Relaxed structures: W2Ni3Si

Films of W2Ni3Si with (10-10) faces were cut to different thicknesses. Each has the bulk's composition, and bare surfaces. Indices refer to the conventional cell of the ordered crystal (P63/mmc). The in-plane lattice was held at the bulk's, and all atoms relaxed.

The (10-10) surface of W2Ni3Si (P63/mmc), 4.1 Å film, relaxed in PBE:
12
Lattice="4.7509 0 0 0 7.5456 0 0 0 15.7855" pbc="T T F"
Ni 2.375 5.659 6.56
W 0 4.312 6.801
W 0 7.007 6.801
Ni 1.169 1.886 7.023
Ni 3.582 1.886 7.023
Si 2.375 0 7.893
Si 2.375 3.773 7.893
Ni 1.169 5.659 8.762
Ni 3.582 5.659 8.762
W 0 0.539 8.985
W 0 3.234 8.985
Ni 2.375 1.886 9.225

The (10-10) surface of W2Ni3Si (P63/mmc), 8.2 Å film, relaxed in PBE:
24
Lattice="4.7509 0 0 0 7.5456 0 0 0 19.8999" pbc="T T F"
Ni 2.375 5.659 6.489
W 0 4.316 6.778
W 0 7.003 6.778
Ni 1.149 1.886 7.103
Ni 3.602 1.886 7.103
Si 2.375 0.012 7.803
Si 2.375 3.761 7.803
Ni 1.19 5.659 8.647
Ni 3.561 5.659 8.647
W 0 0.464 9.218
Ni 2.375 1.886 9.221
W 0 3.309 9.218
W 2.375 4.237 10.682
Ni 0 5.659 10.679
W 2.375 7.082 10.682
Ni 1.185 1.886 11.253
Ni 3.566 1.886 11.253
Si 0 3.784 12.097
Si 0 7.534 12.097
Ni 1.227 5.659 12.797
Ni 3.524 5.659 12.797
W 2.375 0.543 13.122
W 2.375 3.23 13.122
Ni 0 1.886 13.411

The (10-10) surface of W2Ni3Si (P63/mmc), 12.3 Å film, relaxed in PBE:
36
Lattice="4.7509 0 0 0 7.5456 0 0 0 24.0142" pbc="T T F"
Ni 2.375 5.659 6.479
W 0 4.325 6.771
W 0 6.993 6.771
Ni 1.146 1.886 7.118
Ni 3.605 1.886 7.118
Si 2.375 0.012 7.808
Si 2.375 3.76 7.808
Ni 1.19 5.659 8.634
Ni 3.561 5.659 8.634
W 0 0.48 9.233
Ni 2.375 1.886 9.233
W 0 3.293 9.233
Ni 0 5.659 10.636
W 2.375 4.243 10.662
W 2.375 7.075 10.662
Ni 1.206 1.886 11.285
Ni 3.544 1.886 11.285
Si 0 0 12.007
Si 0 3.773 12.007
Ni 1.206 5.659 12.73
Ni 3.544 5.659 12.73
W 2.375 0.47 13.352
Ni 0 1.886 13.378
W 2.375 3.302 13.352
W 0 4.253 14.781
Ni 2.375 5.659 14.781
W 0 7.065 14.781
Ni 1.19 1.886 15.38
Ni 3.561 1.886 15.38
Si 2.375 3.785 16.207
Si 2.375 7.533 16.207
Ni 1.146 5.659 16.897
Ni 3.605 5.659 16.897
W 0 0.553 17.244
W 0 3.22 17.244
Ni 2.375 1.886 17.535
